Trigonal Sc4Pt2PdCu from first principles

The starting structure is a calculated one from the Alexandria database (agm004789879).

We optimised the atoms and lattice with plane-wave r2SCAN in VASP, keeping the symmetry. We then ran BEEF-vdW (VASP) on the result. For comparison we relaxed it with PBEsol (VASP) and the machine-learned potential PET-OMat-S.

Computing times, on virtual CPUs of a shared Intel Xeon server
Method | k-points | One run
r2SCAN (VASP) | 10×10×10 | not given
r2SCAN (GPAW) | 10×10×10 | 45 min on 8 CPUs
PBEsol (VASP) | 10×10×10 | not given
BEEF-vdW (VASP) | 10×10×10 | not given
PET-OMat-S | n/a | under 1 s on 1 CPU
PBEsol+DMFT (w2dynamics) | 8×8×8 | not given
One run is the wall time to compute the 8-atom cell from scratch, at fixed geometry with those k-points, plus any analysis of its bands, orbitals and charges, which differs between methods. DMFT's k-points and times are for primitive cells, which can have fewer atoms, and one run covers its bands and all the iterations of its loop.

BEEF-vdW is a GGA with nonlocal correlation for dispersion forces, fitted with surface chemistry in mind. The density of states is a broadened average over interpolated bands, and can be 20% or more from the value at the Fermi level itself.

The crystal is trigonal, R-3m (No. 166, hexagonal axes), with a = 4.633 Å, c = 22.715 Å. Its sites are Sc 6c (0, 0, 0.1258), 6c (0, 0, 0.3758); Cu 3b (0, 0, 1/2); Pd 3a (0, 0, 0); Pt 6c (0, 0, 0.2498).

Property | r2SCAN | PBEsol | PET-OMat-S | BEEF-vdW
Formation energy (eV/atom) | −1.006 | −0.927 | −0.941 | n/a
Volume per atom (Å³) | 17.60 | 17.14 | 17.84 | n/a
Bulk modulus (GPa) | n/a | n/a | 116 | n/a
Density of states at E_F (states/eV per atom) | 0.57 | 0.64 | n/a | 0.67

It has no band gap in r2SCAN. Dynamical mean-field theory (PBEsol+DMFT in w2dynamics; U = 5.1 eV and J = 0.7 eV on Pd d) describes the paramagnet at 600 K. Such results depend on U and J. The paramagnet is a Fermi liquid. It has a mass enhancement of 1.0 and no large unscreened d moment.

At 0 K, PET-OMat-S finds no imaginary vibration in a supercell of 64 atoms.